Triclinic Mg2CdSnZn4O8 from first principles

This crystal was derived from MgCdZn2O4 (Cm; itself made from ZnO by substitution) by replacing 50% of the Cd by Sn in an ordered pattern.

Method
Structure relaxed by PBEsol in the program VASP. Also run on that structure: the hybrid HSE06@PBE (GPAW). Relaxed separately: the machine-learned potential SevenNet-l3i5.

Computing times, on virtual CPUs of a shared server
Method | k-points | One run
PBEsol (VASP) | 5×5×5 | not given
mBJ (VASP) | 5×5×5 | not given
HSE06@PBE (GPAW) | 3×3×3 | 12 min on 8 CPUs
SevenNet-l3i5 | n/a | under 1 s on 1 CPU
One run is the wall time to compute the 16-atom cell from scratch, at fixed geometry with those k-points, plus any analysis of its bands, orbitals and charges, which differs between methods.

The HSE06@PBE k-mesh misses a band edge, which was reached by a step of 0.21 eV along the PBEsol bands.

Properties
Band gap (eV): PBEsol gives 0.94, HSE06@PBE gives 1.66
Formation energy (eV/atom): PBEsol gives −1.650, SevenNet-l3i5 gives −1.579
Volume per atom (Å³): PBEsol gives 12.99, SevenNet-l3i5 gives 13.62
Bulk modulus (GPa): SevenNet-l3i5 gives 101

In PBEsol the gap is indirect; the valence edge is mainly O p and Sn s.

Stability
At 0 K, SevenNet-l3i5 finds no imaginary vibration at the zone centre. Its PBEsol energy of mixing from MgCdZn2O4 and MgSnZn2O4 in the P1 structure is −14 meV/atom.

Structure
The crystal is triclinic (P1). Its primitive cell in extended XYZ format, in Å:
16
Lattice="5.5869 1.633 -0.0572 -0.0146 6.58 -0.0658 -1.0512 -3.3442 5.6892" pbc="T T T"
O 0.53 4.932 1.024
O 0.557 1.666 1.095
O 3.197 -0.016 2.237
O 3.098 3.296 2.287
O -0.333 0.048 3.943
O -0.208 3.302 3.872
O 2.662 -1.659 5.47
O 2.522 1.411 5.315
Mg 0.082 0.009 0.09
Mg 5.539 4.914 0.022
Zn 2.493 4.892 1.319
Zn 2.536 1.645 1.379
Zn -0.479 -1.629 2.827
Zn 5.03 3.291 2.733
Sn 1.929 -0.199 4.075
Cd 1.976 3.216 4.155